Relaxed structures: PbSe

In PbSe, a fraction x of the Pb atoms was replaced by Zn. Every composition used one cell of 8 atoms with 4 of these sites, and the atoms and the lattice relaxed.

PbSe (Fm-3m), relaxed in r2SCAN (VASP):
{"group": "Fm-3m", "cell": {"a": 6.179}, "sites": [["Pb", "4a", 0, 0, 0], ["Se", "4b", 0, 0, 0.5]]}

ZnPb3Se4 (Pm-3m), unstable to distortion according to a learned potential, relaxed in PBEsol (GPAW):
{"group": "Pm-3m", "cell": {"a": 5.936}, "sites": [["Pb", "3c", 0, 0.5, 0.5], ["Se", "1b", 0.5, 0.5, 0.5], ["Se", "3d", 0, 0, 0.5], ["Zn", "1a", 0, 0, 0]]}

ZnPbSe2 (P4/mmm), relaxed in PBEsol (GPAW):
{"group": "P4/mmm", "cell": {"a": 4.071, "c": 5.729}, "sites": [["Pb", "1d", 0.5, 0.5, 0.5], ["Se", "1b", 0, 0, 0.5], ["Se", "1c", 0.5, 0.5, 0], ["Zn", "1a", 0, 0, 0]]}

Zn3PbSe4 (Pm-3m), unstable to distortion according to a learned potential, relaxed in PBEsol (GPAW):
{"group": "Pm-3m", "cell": {"a": 5.513}, "sites": [["Pb", "1b", 0.5, 0.5, 0.5], ["Se", "1a", 0, 0, 0], ["Se", "3c", 0, 0.5, 0.5], ["Zn", "3d", 0, 0, 0.5]]}
